Relaxed structures: TiPd6Bi

One point defect at a time was put into TiPd6Bi: Ti vacancy; Pd vacancy (next to 8 Pd and 4 Ti); Pd vacancy (next to 2 Bi, 8 Pd and 2 Ti). The perfect cell has 32 atoms. Its lattice was held, and the atoms relaxed.

A neutral Ti vacancy in TiPd6Bi (P4/mmm), 32-atom cell, relaxed in r2SCAN:
{"group": "I4/mmm", "cell": {"a": 7.988, "c": 16.051}, "sites": [["Bi", "4d", 0, 0.5, 0.25], ["Bi", "4e", 0, 0, 0.2426], ["Pd", "8f", 0.25, 0.25, 0.25], ["Pd", "8h", 0.2427, 0.2427, 0.5], ["Pd", "16n", 0, 0.2491, 0.381], ["Pd", "16n", 0, 0.2519, 0.1127], ["Ti", "2b", 0, 0, 0.5], ["Ti", "4c", 0, 0.5, 0]]}

A neutral Ti vacancy in TiPd6Bi (P4/mmm), 32-atom cell, relaxed in PBEsol:
{"group": "I4/mmm", "cell": {"a": 7.93, "c": 15.913}, "sites": [["Bi", "4d", 0, 0.5, 0.25], ["Bi", "4e", 0, 0, 0.2436], ["Pd", "8f", 0.25, 0.25, 0.25], ["Pd", "8h", 0.2435, 0.2435, 0.5], ["Pd", "16n", 0, 0.2493, 0.3809], ["Pd", "16n", 0, 0.2511, 0.1134], ["Ti", "2b", 0, 0, 0.5], ["Ti", "4c", 0, 0.5, 0]]}

A neutral Pd vacancy (next to 8 Pd and 4 Ti) in TiPd6Bi (P4/mmm), 32-atom cell, relaxed in r2SCAN:
{"group": "I4/mmm", "cell": {"a": 7.988, "c": 16.051}, "sites": [["Bi", "8f", 0.25, 0.25, 0.25], ["Pd", "2a", 0, 0, 0], ["Pd", "4c", 0, 0.5, 0], ["Pd", "4d", 0, 0.5, 0.25], ["Pd", "4e", 0, 0, 0.2532], ["Pd", "16n", 0, 0.2419, 0.3914], ["Pd", "16n", 0, 0.2512, 0.1161], ["Ti", "8h", 0.2488, 0.2488, 0]]}

A neutral Pd vacancy (next to 8 Pd and 4 Ti) in TiPd6Bi (P4/mmm), 32-atom cell, relaxed in PBEsol:
{"group": "I4/mmm", "cell": {"a": 7.93, "c": 15.913}, "sites": [["Bi", "8f", 0.25, 0.25, 0.25], ["Pd", "2a", 0, 0, 0], ["Pd", "4c", 0, 0.5, 0], ["Pd", "4d", 0, 0.5, 0.25], ["Pd", "4e", 0, 0, 0.2525], ["Pd", "16n", 0, 0.2425, 0.3901], ["Pd", "16n", 0, 0.2511, 0.1165], ["Ti", "8h", 0.2493, 0.2493, 0]]}

A neutral Pd vacancy (next to 2 Bi, 8 Pd and 2 Ti) in TiPd6Bi (P4/mmm), 32-atom cell, relaxed in r2SCAN:
{"group": "Imm2", "cell": {"a": 7.988, "b": 7.988, "c": 16.051}, "sites": [["Bi", "4c", 0.2384, 0, 0.494], ["Bi", "4c", 0.2462, 0, 0.9995], ["Pd", "2a", 0, 0, 0.1312], ["Pd", "2a", 0, 0, 0.6322], ["Pd", "2a", 0, 0, 0.8679], ["Pd", "2b", 0, 0.5, 0.1389], ["Pd", "2b", 0, 0.5, 0.3595], ["Pd", "2b", 0, 0.5, 0.6397], ["Pd", "2b", 0, 0.5, 0.8622], ["Pd", "4d", 0, 0.2331, 0.2524], ["Pd", "4d", 0, 0.2439, 0.751], ["Pd", "4d", 0, 0.2586, 0.502], ["Pd", "4d", 0, 0.2611, 0.0001], ["Pd", "8e", 0.248, 0.2463, 0.366], ["Pd", "8e", 0.2489, 0.2516, 0.1355], ["Ti", "4c", 0.2474, 0, 0.2497], ["Ti", "4c", 0.2478, 0, 0.7495]]}

A neutral Pd vacancy (next to 2 Bi, 8 Pd and 2 Ti) in TiPd6Bi (P4/mmm), 32-atom cell, relaxed in PBEsol:
{"group": "Imm2", "cell": {"a": 7.93, "b": 7.93, "c": 15.913}, "sites": [["Bi", "4c", 0.2379, 0, 0.4942], ["Bi", "4c", 0.2457, 0, 0.9997], ["Pd", "2a", 0, 0, 0.1322], ["Pd", "2a", 0, 0, 0.6324], ["Pd", "2a", 0, 0, 0.8677], ["Pd", "2b", 0, 0.5, 0.1362], ["Pd", "2b", 0, 0.5, 0.3619], ["Pd", "2b", 0, 0.5, 0.6386], ["Pd", "2b", 0, 0.5, 0.8635], ["Pd", "4d", 0, 0.2379, 0.2519], ["Pd", "4d", 0, 0.2455, 0.7509], ["Pd", "4d", 0, 0.2586, 0.5023], ["Pd", "4d", 0, 0.2598, 0.9999], ["Pd", "8e", 0.2482, 0.247, 0.3665], ["Pd", "8e", 0.2491, 0.2513, 0.1347], ["Ti", "4c", 0.2478, 0, 0.2501], ["Ti", "4c", 0.2498, 0, 0.7495]]}
